Crystal record: TiNbMo (I4mm)

TiNbMo was built from TiWMo (I4mm; itself made from Mo by substitution) by replacing W by Nb.

The geometry is from PBEsol (420 eV cutoff) under symmetry constraints. Values from the machine-learned potential PET-OMAD-S follow a separate relaxation.

Computing times, on virtual CPUs of a shared Intel Xeon (Granite Rapids) server
Method | k-points | One run
PBEsol | 13×13×13 | 48 s on 1 CPU
r2SCAN | 13×13×13 | 66 s on 1 CPU
PET-OMAD-S | n/a | under 1 s on 1 CPU
One run is the wall time to compute the 3-atom cell from scratch, at fixed geometry with those k-points, plus any analysis of its bands, orbitals and charges, which differs between methods.

The plasma energy is the unscreened one, from the bands' slopes on the Fermi surface, which was sampled on a fine grid of its own, and not on the k-mesh. It is not the plasmon's energy, which is shifted by transitions between bands. Among metals that have been measured, Drude fits to optical data mostly come within 10% of such values for simple and noble metals. They are up to about 40% lower for transition metals and their compounds, and lower still for strongly correlated ones. The mean over directions is a root mean square. The product ρλ of resistivity and mean free path follows from the Fermi surface alone, which was sampled on a fine grid of its own, and not on the k-mesh. It assumes one mean free path λ for all electrons, and gives neither ρ nor λ by itself. The smaller it is, the less resistivity a thin film's or wire's surfaces add. As a guide to real films it is rough: among metals that have been measured, fits to resistivity against thickness match it for some, and are larger for most, at times tenfold. The mean over directions is a harmonic one, and can be far from the value in any one direction: here the values in the basal plane and along c differ by a factor of up to 1.8.

data_TiNbMo
_symmetry_space_group_name_H-M 'I4mm'
_symmetry_Int_Tables_number 107
_cell_length_a 3.185
_cell_length_b 3.185
_cell_length_c 9.593
_cell_angle_alpha 90
_cell_angle_beta 90
_cell_angle_gamma 90
loop_
_atom_site_label
_atom_site_fract_x
_atom_site_fract_y
_atom_site_fract_z
Ti1 0 0 0.9917
Mo1 0 0 0.3322
Nb1 0 0 0.6761

Formation energy (eV/atom): PBEsol gives −0.071, PET-OMAD-S gives −0.081
Volume per atom (Å³): PBEsol gives 16.22, PET-OMAD-S gives 16.24
Drude plasma energy (mean over directions), in eV: PBEsol gives 5.51
Resistivity times mean free path, ρλ (mean over directions), in 10⁻¹⁶ Ω m²: PBEsol gives 6.64

It has no band gap in PBEsol, and the states at the Fermi level are mainly Ti d, Nb d and Mo d.

At 0 K, PBEsol finds it unstable against strain.